Tetragonal HfTiNbMn3 from first principles

HfTiNbMn3 was modelled from Ti2NbMn3 (P4/mmm) by replacing 50% of the Ti by Hf in an ordered pattern.

r2SCAN: meta-GGA DFT (VASP), gave the structure
PBEsol: plane-wave DFT (GPAW), relaxed for itself
PBEsol+SOC: plane-wave DFT (VASP), at the r2SCAN geometry
PET-OMat-S: machine-learned potential, relaxed for itself

Computing times, on virtual CPUs of a shared Intel Xeon server
Method | k-points | One run
r2SCAN (VASP) | 7×7×7 | not given
r2SCAN (GPAW) | 7×7×7 | 58 min on 8 CPUs
PBEsol (GPAW) | 7×7×7 | 22 min on 8 CPUs
PBEsol+SOC (VASP) | 7×7×7 | not given
revTPSS (VASP) | 7×7×7 | not given
PET-OMat-S | n/a | under 1 s on 1 CPU
PBEsol+DMFT (w2dynamics) | 8×8×8 | not given
One run is the wall time to compute the 12-atom cell from scratch, at fixed geometry with those k-points, plus any analysis of its bands, orbitals and charges, which differs between methods. DMFT's k-points and times are for primitive cells, which can have fewer atoms, and one run covers its bands and all the iterations of its loop.

r2SCAN tends to overstate a metal's moments. The formation energy's elemental references include antiferromagnetic fcc Mn. The density of states is a broadened average over interpolated bands, and can be 20% or more from the value at the Fermi level itself. The spins were started parallel, and another order may lie lower.

{"space_group": "I4/mmm (No. 139)", "abc_angstrom": [4.354, 4.354, 18.711], "angles": [90, 90, 90], "sites": [["Hf", "4e", 0, 0, 0.1619], ["Ti", "4e", 0, 0, 0.3409], ["Mn", "4d", 0, 0.5, 0.25], ["Mn", "8g", 0, 0.5, 0.0806], ["Nb", "2a", 0, 0, 0], ["Nb", "2b", 0, 0, 0.5]]}

Property | Method and value
Formation energy (eV/atom) | PET-OMat-S gives −0.193
Spin moment per atom (μB) | PBEsol gives 0.08, PBEsol+SOC gives 0.22
Volume per atom (Å³) | PBEsol gives 13.98, PET-OMat-S gives 14.51
Bulk modulus (GPa) | PET-OMat-S gives 162
Density of states within 0.4 eV of E_F (states/eV per atom) | PBEsol gives 0.99, PBEsol+SOC gives 0.93

Dynamical mean-field theory (PBEsol+DMFT in w2dynamics; U = 6 eV and J = 0.76 eV on Mn d; U = 3 eV and J = 0.48 eV on Nb d; U = 3.7 eV and J = 0.57 eV on Ti d) describes the paramagnet at 600 K. Such results depend on U and J. The paramagnet is a metal whose quasiparticles are damped, so its mass enhancement is rough. It has a mass enhancement of 1.9 and unscreened d moments of up to 1.4 μB.

At 0 K, PET-OMat-S finds no imaginary vibration in a supercell of 48 atoms. Its r2SCAN energy of mixing from Ti2NbMn3 and Hf2NbMn3 in the P4/mmm structure is −14 meV/atom.